Relaxed structures: BiSbSTe2

In BiSbSTe2, every Bi atom was replaced by Ga, As or In. Each began in the structure of BiSbSTe2, and the atoms and the lattice relaxed within its symmetry.

BiSbSTe2 (R3m), unstable to distortion according to a learned potential, relaxed in PBEsol (VASP):
{"group": "R3m", "cell": {"a": 4.226, "c": 27.58}, "sites": [["Bi", "3a", 0, 0, 0.5974], ["S", "3a", 0, 0, 0.0017], ["Sb", "3a", 0, 0, 0.2013], ["Te", "3a", 0, 0, 0.3881], ["Te", "3a", 0, 0, 0.7864]]}

GaSbSTe2 (R3m), unstable to distortion according to a learned potential, relaxed in PBEsol (VASP):
{"group": "R3m", "cell": {"a": 3.792, "c": 30.109}, "sites": [["Ga", "3a", 0, 0, 0.3959], ["S", "3a", 0, 0, 0.0265], ["Sb", "3a", 0, 0, 0.7991], ["Te", "3a", 0, 0, 0.1989], ["Te", "3a", 0, 0, 0.6046]]}

AsSbSTe2 (R3m), relaxed in PBEsol (VASP) (doubtful):
{"group": "R3m", "cell": {"a": 4.026, "c": 27.91}, "sites": [["As", "3a", 0, 0, 0.4041], ["S", "3a", 0, 0, 0.0018], ["Sb", "3a", 0, 0, 0.7888], ["Te", "3a", 0, 0, 0.2143], ["Te", "3a", 0, 0, 0.616]]}

InSbSTe2 (R3m), unstable to distortion according to a learned potential, relaxed in PBEsol (VASP):
{"group": "R3m", "cell": {"a": 3.948, "c": 30.127}, "sites": [["In", "3a", 0, 0, 0.3965], ["S", "3a", 0, 0, 0.0222], ["Sb", "3a", 0, 0, 0.8029], ["Te", "3a", 0, 0, 0.2006], ["Te", "3a", 0, 0, 0.6028]]}

InSbSTe2 (R3m), held on the lattice of BiSbSTe2, relaxed in PBEsol (VASP):
{"group": "R3m", "cell": {"a": 4.23, "c": 27.566}, "sites": [["In", "3a", 0, 0, 0.6045], ["S", "3a", 0, 0, 0.9795], ["Sb", "3a", 0, 0, 0.1974], ["Te", "3a", 0, 0, 0.3959], ["Te", "3a", 0, 0, 0.7976]]}
